Relaxed structures: Ti5Ge3

The amount of Li in Ti5Ge3 was varied, by putting it in place of one Ge atom in cells of 32 and 16 atoms. In each cell the atoms and the lattice relaxed.

Ti5Ge3 (P63/mcm), relaxed in HSE03:
{"group": "P6_3/mcm", "cell": {"a": 7.527, "c": 5.177}, "sites": [["Ge", "6g", 0, 0.3901, 0.75], ["Ti", "4d", "1/3", "2/3", 0], ["Ti", "6g", 0, 0.2497, 0.25]]}

Li substituting for Ge in Ti5Ge3 (P63/mcm), 8.33% Li, relaxed in r2SCAN:
{"group": "Amm2", "cell": {"a": 10.413, "b": 13.072, "c": 7.539}, "sites": [["Ge", "2a", 0, 0, 0.6121], ["Ge", "4c", 0.2591, 0, 0.3943], ["Ge", "4d", 0, 0.1946, 0.1953], ["Ge", "4e", 0.5, 0.1949, 0.1933], ["Ge", "8f", 0.2505, 0.194, 0.8057], ["Li", "2b", 0.5, 0, 0.5963], ["Ti", "2a", 0, 0, 0.2521], ["Ti", "2b", 0.5, 0, 0.2338], ["Ti", "4c", 0.2459, 0, 0.7581], ["Ti", "4d", 0, 0.1258, 0.8755], ["Ti", "4e", 0.5, 0.1218, 0.8738], ["Ti", "8f", 0.1244, 0.1661, 0.5003], ["Ti", "8f", 0.2473, 0.1247, 0.1261], ["Ti", "8f", 0.3743, 0.1678, 0.4992]]}

Li substituting for Ge in Ti5Ge3 (P63/mcm), 8.33% Li, relaxed in PBEsol:
{"group": "Amm2", "cell": {"a": 10.312, "b": 12.986, "c": 7.487}, "sites": [["Ge", "2a", 0, 0, 0.611], ["Ge", "4c", 0.2585, 0, 0.3947], ["Ge", "4d", 0, 0.195, 0.1956], ["Ge", "4e", 0.5, 0.1955, 0.194], ["Ge", "8f", 0.2505, 0.1945, 0.8055], ["Li", "2b", 0.5, 0, 0.5958], ["Ti", "2a", 0, 0, 0.251], ["Ti", "2b", 0.5, 0, 0.2314], ["Ti", "4c", 0.2457, 0, 0.7585], ["Ti", "4d", 0, 0.1254, 0.8757], ["Ti", "4e", 0.5, 0.1219, 0.8745], ["Ti", "8f", 0.1248, 0.1661, 0.5003], ["Ti", "8f", 0.2477, 0.1243, 0.1258], ["Ti", "8f", 0.3745, 0.1675, 0.4995]]}

Li substituting for Ge in Ti5Ge3 (P63/mcm), 8.33% Li, relaxed in HSE06:
{"group": "Amm2", "cell": {"a": 10.369, "b": 13.006, "c": 7.516}, "sites": [["Ge", "2b", 0.5, 0, 0.6116], ["Ge", "4c", 0.242, 0, 0.394], ["Ge", "4d", 0, 0.1953, 0.1934], ["Ge", "4e", 0.5, 0.195, 0.1958], ["Ge", "8f", 0.2492, 0.1943, 0.8051], ["Li", "2a", 0, 0, 0.5993], ["Ti", "2a", 0, 0, 0.2357], ["Ti", "2b", 0.5, 0, 0.25], ["Ti", "4c", 0.2536, 0, 0.7601], ["Ti", "4d", 0, 0.12, 0.8748], ["Ti", "4e", 0.5, 0.1247, 0.8767], ["Ti", "8f", 0.1256, 0.1672, 0.4985], ["Ti", "8f", 0.2529, 0.1236, 0.1247], ["Ti", "8f", 0.3757, 0.1662, 0.5001]]}

Li substituting for Ge in Ti5Ge3 (P63/mcm), 8.33% Li, relaxed in HSE03:
{"group": "Amm2", "cell": {"a": 10.379, "b": 13.02, "c": 7.522}, "sites": [["Ge", "2b", 0.5, 0, 0.6116], ["Ge", "4c", 0.2419, 0, 0.3941], ["Ge", "4d", 0, 0.1953, 0.1935], ["Ge", "4e", 0.5, 0.195, 0.1958], ["Ge", "8f", 0.2492, 0.1943, 0.8051], ["Li", "2a", 0, 0, 0.5988], ["Ti", "2a", 0, 0, 0.2355], ["Ti", "2b", 0.5, 0, 0.2504], ["Ti", "4c", 0.2537, 0, 0.7595], ["Ti", "4d", 0, 0.1203, 0.8748], ["Ti", "4e", 0.5, 0.1248, 0.8766], ["Ti", "8f", 0.1257, 0.1673, 0.4987], ["Ti", "8f", 0.2528, 0.1238, 0.1249], ["Ti", "8f", 0.3757, 0.1662, 0.5001]]}

Li substituting for Ge in Ti5Ge3 (P63/mcm), 16.7% Li, relaxed in r2SCAN:
16
Lattice="0 0 5.2094 3.7707 6.5293 0 -3.7707 6.5293 0" pbc="T T T"
Ge 1.464 2.547 1.302
Ti 2.831 4.941 1.302
Ti -1.989 6.529 1.302
Li 0.751 6.529 1.302
Ti 2.831 8.117 1.302
Ge 1.464 10.511 1.302
Ti -0.005 4.351 2.606
Ti -0.005 8.707 2.606
Ge 2.308 4.005 3.907
Ti -2.819 4.91 3.907
Ge -0.773 6.529 3.907
Ti 2.006 6.529 3.907
Ti -2.819 8.149 3.907
Ge 2.308 9.053 3.907
Ti -0.005 4.351 5.208
Ti -0.005 8.707 5.208

Li substituting for Ge in Ti5Ge3 (P63/mcm), 16.7% Li, relaxed in PBEsol:
16
Lattice="0 0 5.1509 3.7463 6.4908 0 -3.7463 6.4908 0" pbc="T T T"
Ge 1.46 2.541 1.288
Ti 2.819 4.911 1.288
Ti -1.994 6.491 1.288
Li 0.736 6.491 1.288
Ti 2.819 8.071 1.288
Ge 1.46 10.441 1.288
Ti -0.002 4.327 2.578
Ti -0.002 8.655 2.578
Ge 2.293 3.976 3.863
Ti -2.802 4.886 3.863
Ge -0.767 6.491 3.863
Ti 1.989 6.491 3.863
Ti -2.802 8.096 3.863
Ge 2.293 9.005 3.863
Ti -0.002 4.327 5.148
Ti -0.002 8.655 5.148

Li substituting for Ge in Ti5Ge3 (P63/mcm), 16.7% Li, relaxed in HSE06:
16
Lattice="0 0 5.1953 3.7579 6.4903 0 -3.7579 6.4903 0" pbc="T T T"
Ti -0.011 4.327 0.001
Ti -0.011 8.654 0.001
Ge 1.458 2.534 1.299
Ti 2.828 4.93 1.299
Ti -1.959 6.49 1.299
Li 0.766 6.49 1.299
Ti 2.828 8.051 1.299
Ge 1.458 10.447 1.299
Ti -0.011 4.327 2.597
Ti -0.011 8.654 2.597
Ge 2.293 3.982 3.896
Ti -2.817 4.886 3.896
Ge -0.78 6.49 3.896
Ti 2.009 6.49 3.896
Ti -2.817 8.095 3.896
Ge 2.293 8.999 3.896

Li substituting for Ge in Ti5Ge3 (P63/mcm), 16.7% Li, relaxed in HSE03:
16
Lattice="0 0 5.1986 3.7619 6.4985 0 -3.7619 6.4985 0" pbc="T T T"
Ti -0.01 4.332 0
Ti -0.01 8.665 0
Ge 1.461 2.538 1.3
Ti 2.831 4.934 1.3
Ti -1.967 6.499 1.3
Li 0.764 6.499 1.3
Ti 2.831 8.063 1.3
Ge 1.461 10.459 1.3
Ti -0.01 4.332 2.599
Ti -0.01 8.665 2.599
Ge 2.296 3.986 3.899
Ti -2.82 4.893 3.899
Ge -0.78 6.499 3.899
Ti 2.007 6.499 3.899
Ti -2.82 8.104 3.899
Ge 2.296 9.011 3.899
